Relaxed structures: Nb2WMo2

Films of Nb2WMo2 were cut with (001), (100) or (110) faces. Each has the bulk's composition, and bare surfaces. Indices refer to the conventional cell of the ordered crystal (C2/m). The in-plane lattice was held at the bulk's, and all atoms relaxed.

The (001) surface of Nb2WMo2 (C2/m), 8.2 Å film, relaxed in PBEsol (GPAW):
15
Lattice="6.9438 -0.0004 0 -1.4515 4.249 0 0 0 20.6637" pbc="T T F"
Mo 4.031 3.749 6.819
Nb 1.415 2.856 7.117
W 5.836 1.994 7.698
Nb 3.312 1.131 8.133
Mo 0.733 0.25 8.624
Mo 3.681 3.63 9.233
Nb 1.091 2.745 9.763
W 5.485 1.874 10.332
Nb 2.934 1.002 10.9
Mo 0.344 0.118 11.43
Mo 3.293 3.497 12.039
Nb 0.713 2.616 12.53
W 5.133 1.753 12.965
Nb 2.611 0.892 13.547
Mo 5.487 4.247 13.844
